Relaxed structures: GeSb2Te4

In GeSb2Te4, every Sb atom was replaced by Sc or Ga. Each began in the structure of GeSb2Te4, and the atoms and the lattice relaxed within its symmetry.

GeSb2Te4 (R-3m), relaxed in rVV10:
{"group": "R-3m", "cell": {"a": 4.366, "c": 41.344}, "sites": [["Ge", "3a", 0, 0, 0], ["Sb", "6c", 0, 0, 0.4245], ["Te", "6c", 0, 0, 0.1328], ["Te", "6c", 0, 0, 0.2917]]}

GeGa2Te4 (R-3m), held on the lattice of GeSb2Te4, relaxed in rVV10:
{"group": "R-3m", "cell": {"a": 4.362, "c": 41.483}, "sites": [["Ga", "6c", 0, 0, 0.4237], ["Ge", "3a", 0, 0, 0], ["Te", "6c", 0, 0, 0.1223], ["Te", "6c", 0, 0, 0.2927]]}
